HfTa2Nb3N6 (Cm)

This crystal was derived from HfNb5N6 (C2/m; itself made from NbN by substitution) by replacing 40% of the Nb by Ta in an ordered pattern.

The DFT code relaxed the cell in PBE, with the DFT code's soft PAW datasets, plane waves to 420 eV, Gaussian smearing of 0.1 eV. A copy was also relaxed with the machine-learned potential SevenNet-0.

Computing times, on virtual CPUs of a shared Intel Xeon (Granite Rapids) server
Method | k-points | One run
PBE | 11×7×11 | 5.4 min on 2 CPUs
r2SCAN | 11×7×11 | 3.7 min on 2 CPUs
SevenNet-0 | n/a | under 1 s on 1 CPU
One run is the wall time to compute the 12-atom cell from scratch, at fixed geometry with those k-points, plus any analysis of its bands, orbitals and charges, which differs between methods.

The density of states is a broadened average over interpolated bands, and can be 20% or more from the value at the Fermi level itself.

Formation energy (eV/atom): PBE gives −1.074, SevenNet-0 gives −1.163
Volume per atom (Å³): PBE gives 11.01, SevenNet-0 gives 11.07
Bulk modulus (GPa): SevenNet-0 gives 306
Density of states within 0.4 eV of E_F (states/eV per atom): PBE gives 0.31

It has no band gap in PBE, and the states at the Fermi level are mainly Nb d and Ta d.

At 0 K, SevenNet-0 finds no imaginary vibration in a supercell of 24 atoms.

data_HfTa2Nb3N6
_symmetry_space_group_name_H-M 'Cm'
_symmetry_Int_Tables_number 8
_cell_length_a 16.331
_cell_length_b 3.125
_cell_length_c 5.47
_cell_angle_alpha 90
_cell_angle_beta 108.77
_cell_angle_gamma 90
loop_
_atom_site_label
_atom_site_fract_x
_atom_site_fract_y
_atom_site_fract_z
N1 0.2388 0 0.2346
N2 0.7561 0 0.7618
N3 0.5851 0 0.9285
N4 0.0805 0 0.3922
N5 0.9246 0 0.5865
N6 0.4143 0 0.0904
Nb1 0.1618 0 0.8047
Ta1 0.6693 0 0.3609
Ta2 0.5079 0 0.5075
Nb2 0.8314 0 0.1985
Nb3 0.3334 0 0.6402
Hf1 0.9966 0 0.9942